Tetragonal In4C2SSe from first principles

In4C2SSe was modelled from Al4C2SSe (I-4) by replacing Al by In.

r2SCAN: meta-GGA DFT (VASP), gave the structure
HSE06: hybrid DFT (VASP), relaxed for itself
PBEsol: plane-wave DFT (GPAW), relaxed for itself

Computing times, on virtual CPUs of a shared Intel Xeon server
Method | k-points | One run
r2SCAN (VASP) | 7×7×7 | not given
r2SCAN (GPAW) | 7×7×7 | 4.2 min on 8 CPUs
PBEsol (GPAW) | 7×7×7 | 3.8 min on 2 CPUs
MS2 (GPAW) | 7×7×7 | 5.1 min on 8 CPUs
M06-SX (VASP) | 3×3×3 | not given
HSE06 (VASP) | 3×3×3 | not given
One run is the wall time to compute the 8-atom cell from scratch, at fixed geometry with those k-points, plus any analysis of its bands, orbitals and charges, which differs between methods. Semilocal runs correct the energies, forces and stresses of M06-SX (VASP) and HSE06 (VASP) for a coarse k-mesh, and a single run's time leaves them out.

The formation energy's elemental references include diamond-cubic C and the S8 molecule. The HSE06 k-mesh is coarse, which can put its gap about 0.05 eV off.

The crystal is tetragonal (I-4). Its primitive cell in JSON:
{"lattice_angstrom": [[-2.8206, 2.8206, 5.3853], [2.8206, -2.8206, 5.3853], [2.8206, 2.8206, -5.3853]], "species": ["C", "C", "In", "In", "In", "In", "S", "Se"], "fractional": [[0.0, 0.0, 0.0], [0.25, 0.75, 0.5], [0.9539, 0.3725, 0.0722], [0.6275, 0.6997, 0.5815], [0.3003, 0.8817, 0.9278], [0.1183, 0.0461, 0.4185], [0.75, 0.25, 0.5], [0.5, 0.5, 0.0]]}

In has 2 C at 2.18, 1 S at 2.66 and 1 Se at 2.71 Å.

Band gap (eV): r2SCAN gives 0.79, HSE06 gives 1.31, PBEsol gives 0.49
Formation energy (eV/atom): r2SCAN gives 0.006, HSE06 gives 0.105, PBEsol gives 0.168
Volume per atom (Å³): r2SCAN gives 21.42, HSE06 gives 21.28, PBEsol gives 20.97
Bulk modulus (GPa): r2SCAN gives 84, PBEsol gives 84
Harmonic-mean electron mass (m_e): r2SCAN gives 0.075, HSE06 gives 0.099, PBEsol gives 0.053
Harmonic-mean hole mass (m_e): r2SCAN gives 0.18, HSE06 gives 0.22, PBEsol gives 0.13

In r2SCAN the gap is direct; the conduction edge is mainly In s and C s.

At 0 K, PBEsol finds no imaginary vibration at the zone centre.